Relaxed structures: Hf2FeCu

Films of Hf2FeCu with (110) faces were cut to different thicknesses. Each has the bulk's composition, and bare surfaces. The in-plane lattice was held at the bulk's, and all atoms relaxed.

The (110) surface of Hf2FeCu (Fm-3m), 4.5 Å film, spin-polarized, relaxed in r2SCAN:
8
Lattice="4.5125 0 0 0 6.3816 0 0 0 15.2273" pbc="T T F"
Hf 0 1.613 6.477
Hf 0 4.769 6.477
Cu 2.256 0 6.627
Fe 2.256 3.191 6.826
Fe 0 0 8.402
Cu 0 3.191 8.6
Hf 2.256 1.578 8.75
Hf 2.256 4.804 8.75

The (110) surface of Hf2FeCu (Fm-3m), 4.5 Å film, spin-polarized, relaxed in PBEsol:
8
Lattice="4.4546 0 0 0 6.2998 0 0 0 15.2273" pbc="T T F"
Hf 0 1.617 6.469
Hf 0 4.683 6.469
Cu 2.227 0 6.611
Fe 2.227 3.15 6.951
Fe 0 0 8.276
Cu 0 3.15 8.616
Hf 2.227 1.533 8.758
Hf 2.227 4.767 8.758

The (110) surface of Hf2FeCu (Fm-3m), 6.7 Å film, spin-polarized, relaxed in r2SCAN:
12
Lattice="4.5125 0 0 0 6.3816 0 0 0 17.4546" pbc="T T F"
Hf 0 1.615 6.482
Hf 0 4.766 6.482
Cu 2.256 0 6.581
Fe 2.256 3.191 6.687
Fe 0 0 8.727
Hf 2.256 1.615 8.727
Cu 0 3.191 8.727
Hf 2.256 4.767 8.727
Fe 2.256 3.191 10.767
Cu 2.256 0 10.874
Hf 0 1.615 10.973
Hf 0 4.766 10.973

The (110) surface of Hf2FeCu (Fm-3m), 6.7 Å film, spin-polarized, relaxed in PBEsol:
12
Lattice="4.4546 0 0 0 6.2998 0 0 0 17.4546" pbc="T T F"
Hf 0 1.619 6.495
Hf 0 4.681 6.495
Cu 2.227 0 6.579
Fe 2.227 3.15 6.767
Fe 0 0 8.727
Hf 2.227 1.583 8.727
Cu 0 3.15 8.727
Hf 2.227 4.717 8.727
Fe 2.227 3.15 10.687
Cu 2.227 0 10.876
Hf 0 1.619 10.96
Hf 0 4.681 10.96

The (110) surface of Hf2FeCu (Fm-3m), 8.9 Å film, spin-polarized, relaxed in r2SCAN:
16
Lattice="4.5125 0 0 0 6.3816 0 0 0 19.6819" pbc="T T F"
Hf 0 1.616 6.451
Hf 0 4.766 6.451
Cu 2.256 0 6.588
Fe 2.256 3.191 6.704
Fe 0 0 8.579
Cu 0 3.191 8.639
Hf 2.256 1.605 8.727
Hf 2.256 4.776 8.727
Cu 2.256 0 11.043
Hf 0 1.586 10.954
Hf 0 4.796 10.954
Fe 2.256 3.191 11.103
Fe 0 0 12.978
Cu 0 3.191 13.093
Hf 2.256 1.575 13.231
Hf 2.256 4.806 13.231

The (110) surface of Hf2FeCu (Fm-3m), 8.9 Å film, spin-polarized, relaxed in PBEsol:
16
Lattice="4.4546 0 0 0 6.2998 0 0 0 19.6819" pbc="T T F"
Hf 0 1.612 6.483
Hf 0 4.687 6.483
Cu 2.227 0 6.604
Fe 2.227 3.15 6.83
Fe 0 0 8.586
Cu 0 3.15 8.65
Hf 2.227 1.577 8.745
Hf 2.227 4.722 8.745
Hf 0 1.573 10.937
Hf 0 4.727 10.937
Cu 2.227 0 11.032
Fe 2.227 3.15 11.096
Fe 0 0 12.852
Cu 0 3.15 13.078
Hf 2.227 1.538 13.199
Hf 2.227 4.762 13.199
